Crystal record: Hf2TiNbN4 (Pmn21)

The starting structure is that of HfN (P6_3/mmc), with 1/4 of the Hf replaced by Ti and 1/4 of the Hf replaced by Nb in one ordered arrangement.

We optimised the atoms and lattice with plane-wave PBE in VASP, keeping the symmetry. For comparison we relaxed it with the machine-learned potential PET-OMAD-S.

Computing times, on virtual CPUs of a shared server
Method | k-points | One run
PBE (VASP) | 10×3×6 | 3 min on 4 CPUs
rSCAN (VASP) | 10×3×6 | 2.7 min on 8 CPUs
PET-OMAD-S | n/a | under 1 s on 1 CPU
One run is the wall time to compute the 16-atom cell from scratch, at fixed geometry with those k-points, plus any analysis of its bands, orbitals and charges, which differs between methods.

The density of states is a broadened average over interpolated bands, and can be 20% or more from the value at the Fermi level itself.

The crystal is orthorhombic, Pmn21 (No. 31), with a = 3.062 Å, b = 10.820 Å, c = 5.294 Å. Its sites are N 2a (0, 0.6229, 0.004), 2a (0, 0.8732, 0.003), 2a (0, 0.1271, 0.997), 2a (0, 0.3758, 0.996); Ti 2a (0, 0.7532, 0.336); Nb 2a (0, 0.4993, 0.666); Hf 2a (0, 0.0011, 0.667), 2a (0, 0.2499, 0.332).

Property | PBE | PET-OMAD-S
Formation energy (eV/atom) | −1.534 | −1.747
Volume per atom (Å³) | 10.96 | 10.64
Bulk modulus (GPa) | n/a | 258
Density of states within 0.4 eV of E_F (states/eV per atom) | 0.36 | n/a

It has no band gap in PBE, and the states at the Fermi level are mainly Ti d and Hf d.

At 0 K, PET-OMAD-S finds no imaginary vibration in a supercell of 64 atoms.